Relaxed structures: Sr4PbO5

In Sr4PbO5, every Sr atom was replaced by Ca or Ba. Each began in the structure of Sr4PbO5, and the atoms and the lattice relaxed within its symmetry.

Sr4PbO5 (I4), relaxed in PBEsol (GPAW):
{"group": "I4", "cell": {"a": 8.108, "c": 5.18}, "sites": [["O", "2a", 0, 0, 0.0637], ["O", "8c", 0.1035, 0.3083, 0.4947], ["Pb", "2a", 0, 0, 0.4943], ["Sr", "8c", 0.1028, 0.2999, 0.999]]}

Sr4PbO5 (I4), relaxed in r2SCAN (VASP):
{"group": "I4", "cell": {"a": 8.165, "c": 5.223}, "sites": [["O", "2a", 0, 0, 0.0692], ["O", "8c", 0.1035, 0.3083, 0.4938], ["Pb", "2a", 0, 0, 0.4945], ["Sr", "8c", 0.1027, 0.3, 0.9984]]}

Ca4PbO5 (I4), relaxed in r2SCAN (VASP):
{"group": "I4", "cell": {"a": 7.744, "c": 4.906}, "sites": [["Ca", "8c", 0.1031, 0.302, 0.0031], ["O", "2a", 0, 0, 0.0063], ["O", "8c", 0.1088, 0.3152, 0.5027], ["Pb", "2a", 0, 0, 0.503]]}

Ba4PbO5 (I4), relaxed in PBEsol (GPAW):
{"group": "I4", "cell": {"a": 8.556, "c": 5.553}, "sites": [["Ba", "8c", 0.1034, 0.2979, 0.9931], ["O", "2a", 0, 0, 0.0991], ["O", "8c", 0.0975, 0.3022, 0.4932], ["Pb", "2a", 0, 0, 0.4884]]}

Ba4PbO5 (I4), held on the lattice of Sr4PbO5, relaxed in PBEsol (GPAW):
{"group": "I4", "cell": {"a": 8.108, "c": 5.18}, "sites": [["Ba", "8c", 0.1, 0.2916, 0.9844], ["O", "2a", 0, 0, 0.1209], ["O", "8c", 0.0902, 0.2997, 0.488], ["Pb", "2a", 0, 0, 0.5225]]}

Ba4PbO5 (I4), held on the lattice of Sr4PbO5, relaxed in r2SCAN (VASP):
{"group": "I4", "cell": {"a": 8.165, "c": 5.223}, "sites": [["Ba", "8c", 0.1002, 0.2924, 0.9857], ["O", "2a", 0, 0, 0.1191], ["O", "8c", 0.091, 0.2994, 0.4878], ["Pb", "2a", 0, 0, 0.5196]]}
